Crystal record: FeNi2HgN (P4/mmm)

This crystal was modelled from FeNi2ZnN (P4/mmm) by replacing Zn by Hg.

The geometry is from r2SCAN (our DFT code, 500 eV cutoff) under symmetry constraints. Single-point runs followed with PBEsol+SOC (VASP). Values from PBEsol (our DFT code) follow a separate relaxation.

Computing times, on virtual CPUs of a shared AMD EPYC server
Method | k-points | One run
r2SCAN (our DFT code) | 11×11×11 | 74 s on 1 CPU
PBEsol (our DFT code) | 11×11×11 | 49 s on 1 CPU
PBEsol+SOC (VASP) | 11×11×11 | not given
LAK (VASP) | 11×11×11 | not given
OFR2 (VASP) | 11×11×11 | not given
HSE12s (VASP) | 6×6×6 | not given
PBEsol+DMFT (w2dynamics) | 16×16×16 | not given
One run is the wall time to compute the 5-atom cell from scratch, at fixed geometry with those k-points, plus any analysis of its bands, orbitals and charges, which differs between methods. DMFT's k-points and times are for primitive cells, which can have fewer atoms, and one run covers its bands and all the iterations of its loop.

r2SCAN tends to overstate a metal's moments. Bulk FeNi2HgN was computed with parallel spins. At its relaxed geometry under PBEsol, the lower of two antiparallel starts ends within 15 meV per magnetic atom, so the true order is left open. That test may not hold for r2SCAN, which finds much larger moments.

Tetragonal, P4/mmm (No. 123), with a = 3.923 Å, c = 3.792 Å
N 1b (0, 0, 1/2)
Fe 1a (0, 0, 0)
Ni 2e (0, 1/2, 1/2)
Hg 1c (1/2, 1/2, 0)

At 0 K, r2SCAN finds no imaginary vibration at the zone centre, though the machine-learned potential SevenNet-l3i5 finds it unstable, with imaginary vibration in a supercell of 40 atoms (down to 40i cm⁻¹).

Property | r2SCAN | PBEsol | PBEsol+SOC
Formation energy (eV/atom) | 0.002 | −0.073 | n/a
Spin moment per atom (μB) | 0.56 | 0.42 | 0.44
Volume per atom (Å³) | 11.67 | 11.25 | n/a
Bulk modulus (GPa) | n/a | 207 | n/a

It has no band gap in r2SCAN, and the states at the Fermi level are mainly Ni d and Fe d. Local-orbital LDA in the program SIESTA disagrees on the formation energy, giving −0.293 eV/atom. The hybrid HSE12s in our DFT code has no result, as its electronic state failed the program's own checks. The hybrid HSE06 in our DFT code has no result, as its electronic state failed the program's own checks. Dynamical mean-field theory (PBEsol+DMFT in w2dynamics; U = 7.2 eV and J = 0.82 eV on Fe d; U = 8.9 eV and J = 0.93 eV on Ni d; a static U of 6 eV on N p) describes the paramagnet at 600 K. Such results depend on U and J, and some true Mott insulators stay metals. The paramagnet is a bad metal, in which d electrons of Fe scatter too strongly to form quasiparticles, so it has no mass enhancement. It has unscreened d moments of up to 2.1 μB.